Relaxed structures: WSi2

A uniaxial stress strained WSi2 along [001]. Positive strain is tensile. The atoms and the rest of the lattice relaxed, so that the only stress is the imposed one.

WSi2 (I4/mmm), -2% uniaxial strain along [001], relaxed in PBEsol (VASP):
{"group": "I4/mmm", "cell": {"a": 3.215, "c": 7.664}, "sites": [["Si", "4e", 0, 0, 0.3342], ["W", "2a", 0, 0, 0]]}

WSi2 (I4/mmm), -1% uniaxial strain along [001], relaxed in PBEsol (VASP):
{"group": "I4/mmm", "cell": {"a": 3.21, "c": 7.742}, "sites": [["Si", "4e", 0, 0, 0.3343], ["W", "2a", 0, 0, 0]]}

WSi2 (I4/mmm), +1% uniaxial strain along [001], relaxed in PBEsol (VASP):
{"group": "I4/mmm", "cell": {"a": 3.198, "c": 7.898}, "sites": [["Si", "4e", 0, 0, 0.3346], ["W", "2a", 0, 0, 0]]}

WSi2 (I4/mmm), +2% uniaxial strain along [001], relaxed in PBEsol (VASP):
{"group": "I4/mmm", "cell": {"a": 3.193, "c": 7.976}, "sites": [["Si", "4e", 0, 0, 0.3348], ["W", "2a", 0, 0, 0]]}

WSi2 (I4/mmm), +2% uniaxial strain along [001], other dimensions held, relaxed in PBEsol (VASP):
{"group": "I4/mmm", "cell": {"a": 3.204, "c": 7.976}, "sites": [["Si", "4e", 0, 0, 0.3349], ["W", "2a", 0, 0, 0]]}
